Relaxed structures: Sc5SbAs4

In Sc5SbAs4, every Sc atom was replaced by Al, Mn or Y. Each began in the structure of Sc5SbAs4, and the atoms and the lattice relaxed within its symmetry.

Al5SbAs4 (Immm), relaxed in PBEsol:
{"group": "Immm", "cell": {"a": 3.707, "b": 5.347, "c": 19.199}, "sites": [["Al", "2a", 0, 0, 0], ["Al", "4i", 0, 0, 0.1944], ["Al", "4i", 0, 0, 0.3843], ["As", "4j", 0, 0.5, 0.207], ["As", "4j", 0, 0.5, 0.4008], ["Sb", "2d", 0, 0.5, 0]]}

Al5SbAs4 (Immm), relaxed in HSE06:
{"group": "Immm", "cell": {"a": 3.709, "b": 5.347, "c": 19.257}, "sites": [["Al", "2a", 0, 0, 0], ["Al", "4i", 0, 0, 0.1939], ["Al", "4i", 0, 0, 0.3826], ["As", "4j", 0, 0.5, 0.2074], ["As", "4j", 0, 0.5, 0.4006], ["Sb", "2d", 0, 0.5, 0]]}

Mn5SbAs4 (Immm), spin-polarized, relaxed in PBEsol:
{"group": "Immm", "cell": {"a": 3.618, "b": 5.152, "c": 18.15}, "sites": [["As", "4j", 0, 0.5, 0.2069], ["As", "4j", 0, 0.5, 0.4017], ["Mn", "2a", 0, 0, 0], ["Mn", "4i", 0, 0, 0.196], ["Mn", "4i", 0, 0, 0.3862], ["Sb", "2d", 0, 0.5, 0]]}

Mn5SbAs4 (Immm), spin-polarized, relaxed in HSE06:
{"group": "Immm", "cell": {"a": 3.77, "b": 5.391, "c": 19.105}, "sites": [["As", "4j", 0, 0.5, 0.205], ["As", "4j", 0, 0.5, 0.4019], ["Mn", "2a", 0, 0, 0], ["Mn", "4i", 0, 0, 0.197], ["Mn", "4i", 0, 0, 0.3888], ["Sb", "2d", 0, 0.5, 0]]}

Y5SbAs4 (Immm), held on the lattice of Sc5SbAs4, relaxed in r2SCAN:
{"group": "Immm", "cell": {"a": 3.913, "b": 5.577, "c": 19.699}, "sites": [["As", "4j", 0, 0.5, 0.2033], ["As", "4j", 0, 0.5, 0.4001], ["Sb", "2d", 0, 0.5, 0], ["Y", "2a", 0, 0, 0], ["Y", "4i", 0, 0, 0.1986], ["Y", "4i", 0, 0, 0.393]]}

Y5SbAs4 (Immm), held on the lattice of Sc5SbAs4, relaxed in PBEsol:
{"group": "Immm", "cell": {"a": 3.861, "b": 5.508, "c": 19.482}, "sites": [["As", "4j", 0, 0.5, 0.2034], ["As", "4j", 0, 0.5, 0.4004], ["Sb", "2d", 0, 0.5, 0], ["Y", "2a", 0, 0, 0], ["Y", "4i", 0, 0, 0.1985], ["Y", "4i", 0, 0, 0.3928]]}

Y5SbAs4 (Immm), held on the lattice of Sc5SbAs4, relaxed in HSE06:
{"group": "Immm", "cell": {"a": 3.908, "b": 5.569, "c": 19.664}, "sites": [["As", "4j", 0, 0.5, 0.2033], ["As", "4j", 0, 0.5, 0.4002], ["Sb", "2d", 0, 0.5, 0], ["Y", "2a", 0, 0, 0], ["Y", "4i", 0, 0, 0.1985], ["Y", "4i", 0, 0, 0.393]]}
